Relaxed structures: NaLiTe

Films of NaLiTe with (010) faces were cut to different thicknesses. Each has the bulk's composition, and bare surfaces. The in-plane lattice was held at the bulk's, and all atoms relaxed.

NaLiTe (Pnma), relaxed in HSE06 (VASP):
{"group": "Pnma", "cell": {"a": 7.685, "b": 4.566, "c": 8.329}, "sites": [["Li", "4c", 0.1397, 0.25, 0.4321], ["Na", "4c", 0.0158, 0.25, 0.817], ["Te", "4c", 0.225, 0.75, 0.61]]}

NaLiTe (Pnma), relaxed in LDA (GPAW):
{"group": "Pnma", "cell": {"a": 7.506, "b": 4.48, "c": 8.141}, "sites": [["Li", "4c", 0.1423, 0.25, 0.4309], ["Na", "4c", 0.0157, 0.25, 0.8159], ["Te", "4c", 0.2261, 0.75, 0.6103]]}

NaLiTe (Pnma), relaxed in GAM (VASP):
{"group": "Pnma", "cell": {"a": 7.905, "b": 4.726, "c": 8.529}, "sites": [["Li", "4c", 0.1437, 0.25, 0.4278], ["Na", "4c", 0.0143, 0.25, 0.8124], ["Te", "4c", 0.2271, 0.75, 0.6043]]}

The (010) surface of NaLiTe (Pnma), 4.6 Å film, relaxed in HSE06 (VASP):
12
Lattice="8.3021 0 0 0 7.6822 0 0 0 15.2785" pbc="T T F"
Li 7.363 2.855 6.585
Li 5.09 6.696 6.585
Te 4.898 1.722 6.651
Na 2.633 3.68 6.658
Te 7.555 5.563 6.651
Na 1.518 7.521 6.658
Na 6.785 0.162 8.62
Te 0.747 2.119 8.628
Na 5.669 4.003 8.62
Te 3.404 5.96 8.628
Li 3.212 0.986 8.693
Li 0.939 4.827 8.693

The (010) surface of NaLiTe (Pnma), 4.6 Å film, relaxed in PBEsol (VASP):
12
Lattice="8.2617 0 0 0 7.6345 0 0 0 15.2785" pbc="T T F"
Li 7.333 2.825 6.532
Li 5.06 6.643 6.532
Te 4.834 1.717 6.639
Te 7.559 5.534 6.639
Na 2.57 3.684 6.664
Na 1.561 7.501 6.664
Na 6.701 0.133 8.614
Te 0.703 2.101 8.64
Na 5.692 3.951 8.614
Te 3.428 5.918 8.64
Li 3.202 0.992 8.747
Li 0.929 4.809 8.747

The (010) surface of NaLiTe (Pnma), 4.6 Å film, relaxed in r2SCAN (VASP):
12
Lattice="8.3158 0 0 0 7.6789 0 0 0 15.2785" pbc="T T F"
Li 7.368 2.858 6.53
Li 5.105 6.697 6.53
Te 4.871 1.732 6.647
Te 7.603 5.571 6.647
Na 2.604 3.688 6.664
Na 1.554 7.527 6.664
Na 6.761 0.152 8.615
Te 0.713 2.107 8.631
Na 5.712 3.991 8.615
Te 3.445 5.947 8.631
Li 3.211 0.981 8.749
Li 0.947 4.821 8.749

The (010) surface of NaLiTe (Pnma), 4.6 Å film, relaxed in LDA (GPAW):
12
Lattice="8.1424 0 0 0 7.4998 0 0 0 15.2785" pbc="T T F"
Li 7.209 2.776 6.508
Li 5.005 6.526 6.508
Te 4.73 1.697 6.655
Na 2.496 3.628 6.689
Te 7.483 5.446 6.655
Na 1.575 7.378 6.689
Na 6.568 0.122 8.59
Te 0.659 2.053 8.624
Na 5.646 3.872 8.59
Te 3.412 5.803 8.624
Li 3.138 0.974 8.77
Li 0.933 4.724 8.77

The (010) surface of NaLiTe (Pnma), 4.6 Å film, relaxed in GAM (VASP):
12
Lattice="8.5345 0 0 0 7.9053 0 0 0 15.2785" pbc="T T F"
Li 7.604 3.011 6.577
Na 2.799 3.721 6.614
Li 5.198 6.964 6.577
Na 1.468 7.673 6.614
Te 5.125 1.796 6.709
Te 7.677 5.748 6.709
Te 0.857 2.157 8.569
Te 3.41 6.11 8.569
Na 7.066 0.232 8.665
Li 3.337 0.942 8.702
Na 5.735 4.185 8.665
Li 0.93 4.894 8.702

The (010) surface of NaLiTe (Pnma), 6.8 Å film, relaxed in HSE06 (VASP):
18
Lattice="8.3021 0 0 0 7.6822 0 0 0 17.5569" pbc="T T F"
Te 4.767 1.685 6.4
Te 7.686 5.526 6.4
Li 7.234 2.853 6.471
Li 5.219 6.694 6.471
Na 2.481 3.732 6.715
Na 1.67 7.573 6.715
Na 6.782 0.011 8.778
Li 3.654 1.083 8.778
Te 0.708 2.09 8.778
Na 5.671 3.852 8.778
Li 0.497 4.924 8.778
Te 3.443 5.931 8.778
Na 2.481 3.732 10.842
Na 1.67 7.573 10.842
Li 7.234 2.853 11.086
Li 5.219 6.694 11.086
Te 4.767 1.685 11.157
Te 7.686 5.526 11.157

The (010) surface of NaLiTe (Pnma), 6.8 Å film, relaxed in PBEsol (VASP):
18
Lattice="8.2617 0 0 0 7.6345 0 0 0 17.5569" pbc="T T F"
Te 4.724 1.666 6.398
Li 7.191 2.815 6.446
Te 7.668 5.484 6.398
Li 5.202 6.633 6.446
Na 2.454 3.721 6.708
Na 1.677 7.538 6.708
Na 6.722 0.007 8.778
Li 3.606 1.111 8.778
Te 0.694 2.077 8.778
Na 5.67 3.824 8.778
Li 0.525 4.928 8.778
Te 3.437 5.895 8.778
Na 2.454 3.721 10.849
Na 1.677 7.538 10.849
Li 7.191 2.815 11.111
Li 5.202 6.633 11.111
Te 4.724 1.666 11.159
Te 7.668 5.484 11.159

The (010) surface of NaLiTe (Pnma), 6.8 Å film, relaxed in r2SCAN (VASP):
18
Lattice="8.3158 0 0 0 7.6789 0 0 0 17.5569" pbc="T T F"
Te 4.751 1.68 6.394
Li 7.228 2.84 6.416
Te 7.722 5.52 6.394
Li 5.246 6.679 6.416
Na 2.46 3.734 6.708
Na 1.698 7.574 6.708
Na 6.754 0.021 8.778
Li 3.616 1.111 8.778
Te 0.697 2.073 8.778
Na 5.72 3.86 8.778
Li 0.542 4.951 8.778
Te 3.461 5.912 8.778
Na 2.46 3.734 10.849
Na 1.698 7.574 10.849
Li 7.228 2.84 11.141
Li 5.246 6.679 11.141
Te 4.751 1.68 11.163
Te 7.722 5.52 11.163

The (010) surface of NaLiTe (Pnma), 6.8 Å film, relaxed in LDA (GPAW):
18
Lattice="8.1424 0 0 0 7.4998 0 0 0 17.5569" pbc="T T F"
Te 4.641 1.649 6.434
Te 7.572 5.399 6.434
Li 7.086 2.761 6.453
Li 5.127 6.511 6.453
Na 2.397 3.664 6.738
Na 1.674 7.414 6.738
Li 3.537 1.087 8.778
Te 0.671 2.032 8.778
Na 5.601 3.737 8.778
Li 0.535 4.837 8.778
Te 3.4 5.782 8.778
Na 6.613 7.487 8.778
Na 2.397 3.664 10.819
Na 1.674 7.414 10.819
Te 4.641 1.649 11.123
Li 7.086 2.761 11.104
Te 7.572 5.399 11.123
Li 5.127 6.511 11.104

The (010) surface of NaLiTe (Pnma), 6.8 Å film, relaxed in GAM (VASP):
18
Lattice="8.5345 0 0 0 7.9053 0 0 0 17.5569" pbc="T T F"
Li 7.29 3.01 6.191
Li 5.512 6.962 6.191
Te 4.872 1.718 6.315
Te 7.93 5.67 6.315
Na 2.546 3.8 6.695
Na 1.721 7.752 6.695
Na 6.912 0.032 8.778
Li 3.77 1.109 8.778
Te 0.711 2.101 8.778
Na 5.889 3.985 8.778
Li 0.498 5.062 8.778
Te 3.557 6.053 8.778
Na 2.546 3.8 10.861
Na 1.721 7.752 10.861
Te 4.872 1.718 11.242
Te 7.93 5.67 11.242
Li 7.29 3.01 11.366
Li 5.512 6.962 11.366

The (010) surface of NaLiTe (Pnma), 9.1 Å film, relaxed in LDA (GPAW):
24
Lattice="8.1424 0 0 0 7.4998 0 0 0 19.8354" pbc="T T F"
Li 7.155 2.803 6.548
Li 5.059 6.553 6.548
Te 4.715 1.703 6.555
Te 7.499 5.453 6.555
Na 2.447 3.682 6.704
Na 1.624 7.432 6.704
Te 0.778 2.06 8.707
Te 3.293 5.81 8.707
Na 6.612 0.086 8.805
Li 3.469 1.106 8.834
Na 5.602 3.836 8.805
Li 0.603 4.856 8.834
Li 7.54 2.644 11.001
Na 2.541 3.663 11.03
Li 4.674 6.394 11.001
Na 1.531 7.413 11.03
Te 4.849 1.69 11.129
Te 7.365 5.44 11.129
Na 6.519 0.068 13.131
Na 5.695 3.818 13.131
Li 3.084 0.946 13.288
Te 0.643 2.047 13.281
Li 0.987 4.696 13.288
Te 3.428 5.797 13.281

The (010) surface of NaLiTe (Pnma), 9.1 Å film, relaxed in GAM (VASP):
24
Lattice="8.5345 0 0 0 7.9053 0 0 0 19.8354" pbc="T T F"
Li 7.418 3.036 6.32
Li 5.384 6.989 6.32
Te 4.963 1.793 6.386
Te 7.839 5.746 6.386
Na 2.632 3.826 6.592
Na 1.635 7.779 6.592
Te 0.799 2.163 8.631
Te 3.468 6.116 8.631
Na 6.923 0.112 8.784
Li 3.676 1.161 8.756
Na 5.879 4.065 8.784
Li 0.591 5.114 8.756
Li 7.943 2.792 11.079
Na 2.655 3.84 11.051
Li 4.859 6.744 11.079
Na 1.612 7.793 11.051
Te 5.066 1.79 11.204
Te 7.736 5.742 11.204
Na 6.899 0.126 13.244
Na 5.903 4.079 13.244
Te 0.696 2.16 13.449
Te 3.572 6.112 13.449
Li 3.151 0.916 13.516
Li 1.116 4.869 13.516

The (010) surface of NaLiTe (Pnma), 11.4 Å film, relaxed in HSE06 (VASP):
30
Lattice="8.3021 0 0 0 7.6822 0 0 0 22.1139" pbc="T T F"
Te 4.817 1.688 6.437
Te 7.636 5.53 6.437
Li 7.265 2.857 6.456
Li 5.188 6.698 6.456
Na 2.531 3.718 6.688
Na 1.62 7.559 6.688
Te 0.812 2.095 8.725
Te 3.339 5.936 8.725
Na 6.765 0.09 8.751
Li 3.604 1.076 8.783
Na 5.688 3.931 8.751
Li 0.547 4.917 8.783
Te 5.026 1.718 11.057
Li 7.667 2.757 11.057
Na 2.596 3.722 11.057
Te 7.427 5.559 11.057
Li 4.786 6.598 11.057
Na 1.555 7.563 11.057
Li 3.604 1.076 13.331
Li 0.547 4.917 13.331
Na 6.765 0.09 13.363
Te 0.812 2.095 13.389
Na 5.688 3.931 13.363
Te 3.339 5.936 13.389
Na 2.531 3.718 15.426
Na 1.62 7.559 15.426
Te 4.817 1.688 15.677
Li 7.265 2.857 15.658
Te 7.636 5.53 15.677
Li 5.188 6.698 15.658

The (010) surface of NaLiTe (Pnma), 11.4 Å film, relaxed in PBEsol (VASP):
30
Lattice="8.2617 0 0 0 7.6345 0 0 0 22.1139" pbc="T T F"
Te 4.778 1.681 6.449
Te 7.615 5.498 6.449
Li 7.244 2.821 6.489
Li 5.148 6.638 6.489
Na 2.493 3.711 6.668
Na 1.637 7.529 6.668
Te 0.8 2.08 8.729
Te 3.331 5.898 8.729
Na 6.715 0.072 8.762
Li 3.548 1.106 8.786
Na 5.677 3.889 8.762
Li 0.583 4.923 8.786
Te 4.993 1.698 11.057
Li 7.627 2.707 11.057
Na 2.584 3.706 11.057
Te 7.4 5.515 11.057
Li 4.765 6.525 11.057
Na 1.547 7.523 11.057
Li 3.548 1.106 13.328
Li 0.583 4.923 13.328
Na 6.715 0.072 13.352
Te 0.8 2.08 13.385
Na 5.677 3.889 13.352
Te 3.331 5.898 13.385
Na 2.493 3.711 15.446
Na 1.637 7.529 15.446
Li 7.244 2.821 15.625
Li 5.148 6.638 15.625
Te 4.778 1.681 15.665
Te 7.615 5.498 15.665

The (010) surface of NaLiTe (Pnma), 11.4 Å film, relaxed in r2SCAN (VASP):
30
Lattice="8.3158 0 0 0 7.6789 0 0 0 22.1139" pbc="T T F"
Te 4.81 1.706 6.431
Li 7.284 2.863 6.447
Te 7.664 5.546 6.431
Li 5.189 6.702 6.447
Na 2.508 3.738 6.665
Na 1.65 7.577 6.665
Te 0.808 2.08 8.72
Te 3.35 5.919 8.72
Na 6.762 0.078 8.752
Li 3.586 1.093 8.779
Na 5.712 3.918 8.752
Li 0.572 4.932 8.779
Te 5.031 1.708 11.057
Li 7.69 2.715 11.057
Na 2.603 3.694 11.057
Te 7.442 5.548 11.057
Li 4.783 6.554 11.057
Na 1.555 7.533 11.057
Li 3.586 1.093 13.335
Li 0.572 4.932 13.335
Na 6.762 0.078 13.361
Te 0.808 2.08 13.394
Na 5.712 3.918 13.361
Te 3.35 5.919 13.394
Na 2.508 3.738 15.449
Na 1.65 7.577 15.449
Te 4.81 1.706 15.683
Li 7.284 2.863 15.667
Te 7.664 5.546 15.683
Li 5.189 6.702 15.667

The (010) surface of NaLiTe (Pnma), 11.4 Å film, relaxed in LDA (GPAW):
30
Lattice="8.1424 0 0 0 7.4998 0 0 0 22.1139" pbc="T T F"
Te 4.692 1.655 6.523
Li 7.133 2.759 6.517
Te 7.522 5.405 6.523
Li 5.08 6.509 6.517
Na 2.437 3.649 6.743
Na 1.634 7.398 6.743
Na 6.599 0.069 8.789
Li 3.483 1.091 8.835
Te 0.778 2.035 8.768
Na 5.615 3.819 8.789
Li 0.588 4.841 8.835
Te 3.293 5.785 8.768
Te 4.919 1.683 11.057
Li 7.506 2.663 11.057
Na 2.543 3.64 11.057
Te 7.294 5.432 11.057
Li 4.707 6.412 11.057
Na 1.529 7.39 11.057
Na 6.599 0.069 13.324
Li 3.483 1.091 13.279
Te 0.778 2.035 13.346
Na 5.615 3.819 13.324
Li 0.588 4.841 13.279
Te 3.293 5.785 13.346
Na 2.437 3.649 15.371
Na 1.634 7.398 15.371
Te 4.692 1.655 15.591
Li 7.133 2.759 15.597
Te 7.522 5.405 15.591
Li 5.08 6.509 15.597

The (010) surface of NaLiTe (Pnma), 11.4 Å film, relaxed in GAM (VASP):
30
Lattice="8.5345 0 0 0 7.9053 0 0 0 22.1139" pbc="T T F"
Li 7.36 3.018 6.175
Li 5.442 6.971 6.175
Te 4.924 1.749 6.275
Te 7.878 5.702 6.275
Na 2.591 3.802 6.561
Na 1.676 7.754 6.561
Te 0.809 2.122 8.635
Te 3.459 6.075 8.635
Na 6.926 0.086 8.699
Li 3.701 1.122 8.695
Na 5.875 4.038 8.699
Li 0.566 5.075 8.695
Te 5.137 1.766 11.057
Li 7.891 2.77 11.057
Na 2.645 3.819 11.057
Te 7.665 5.718 11.057
Li 4.911 6.723 11.057
Na 1.622 7.772 11.057
Na 6.926 0.086 13.415
Li 3.701 1.122 13.419
Na 5.875 4.038 13.415
Li 0.566 5.075 13.419
Te 0.809 2.122 13.479
Te 3.459 6.075 13.479
Na 2.591 3.802 15.553
Na 1.676 7.754 15.553
Te 4.924 1.749 15.839
Te 7.878 5.702 15.839
Li 7.36 3.018 15.939
Li 5.442 6.971 15.939
